Relaxed structures: CuZr

Biaxial strain was applied to CuZr in the (111) plane. Positive strain is tensile. The atoms and the rest of the lattice relaxed, so that the only stress is the imposed one.

CuZr (Pm-3m), spin-polarized, unstable to distortion according to a learned potential, relaxed in PBE (GPAW):
{"group": "Pm-3m", "cell": {"a": 3.271}, "sites": [["Cu", "1a", 0, 0, 0], ["Zr", "1b", 0.5, 0.5, 0.5]]}

CuZr (Pm-3m), -3% biaxial strain in the (111) plane, spin-polarized, relaxed in PBE (GPAW):
{"group": "R-3m", "cell": {"a": 4.487, "c": 5.863}, "sites": [["Cu", "3a", 0, 0, 0], ["Zr", "3b", 0, 0, 0.5]]}

CuZr (Pm-3m), -3% biaxial strain in the (111) plane, spin-polarized, relaxed in PBEsol (VASP):
{"group": "R-3m", "cell": {"a": 4.426, "c": 5.786}, "sites": [["Cu", "3a", 0, 0, 0], ["Zr", "3b", 0, 0, 0.5]]}

CuZr (Pm-3m), -1.5% biaxial strain in the (111) plane, spin-polarized, relaxed in PBE (GPAW):
{"group": "R-3m", "cell": {"a": 4.556, "c": 5.754}, "sites": [["Cu", "3a", 0, 0, 0], ["Zr", "3b", 0, 0, 0.5]]}

CuZr (Pm-3m), -1.5% biaxial strain in the (111) plane, spin-polarized, relaxed in PBEsol (VASP):
{"group": "R-3m", "cell": {"a": 4.495, "c": 5.68}, "sites": [["Cu", "3a", 0, 0, 0], ["Zr", "3b", 0, 0, 0.5]]}

CuZr (Pm-3m), +1.5% biaxial strain in the (111) plane, spin-polarized, relaxed in PBE (GPAW):
{"group": "R-3m", "cell": {"a": 4.695, "c": 5.589}, "sites": [["Cu", "3a", 0, 0, 0], ["Zr", "3b", 0, 0, 0.5]]}

CuZr (Pm-3m), +1.5% biaxial strain in the (111) plane, spin-polarized, relaxed in PBEsol (VASP):
{"group": "R-3m", "cell": {"a": 4.631, "c": 5.509}, "sites": [["Cu", "3a", 0, 0, 0], ["Zr", "3b", 0, 0, 0.5]]}

CuZr (Pm-3m), +3% biaxial strain in the (111) plane, spin-polarized, relaxed in PBE (GPAW):
{"group": "R-3m", "cell": {"a": 4.764, "c": 5.522}, "sites": [["Cu", "3a", 0, 0, 0], ["Zr", "3b", 0, 0, 0.5]]}

CuZr (Pm-3m), +3% biaxial strain in the (111) plane, spin-polarized, relaxed in PBEsol (VASP):
{"group": "R-3m", "cell": {"a": 4.7, "c": 5.44}, "sites": [["Cu", "3a", 0, 0, 0], ["Zr", "3b", 0, 0, 0.5]]}

CuZr (Pm-3m), +3% biaxial strain in the (111) plane, other dimensions held, spin-polarized, relaxed in PBE (GPAW):
{"group": "R-3m", "cell": {"a": 4.764, "c": 5.665}, "sites": [["Cu", "3a", 0, 0, 0], ["Zr", "3b", 0, 0, 0.5]]}

CuZr (Pm-3m), +3% biaxial strain in the (111) plane, other dimensions held, spin-polarized, relaxed in PBEsol (VASP):
{"group": "R-3m", "cell": {"a": 4.7, "c": 5.589}, "sites": [["Cu", "3a", 0, 0, 0], ["Zr", "3b", 0, 0, 0.5]]}
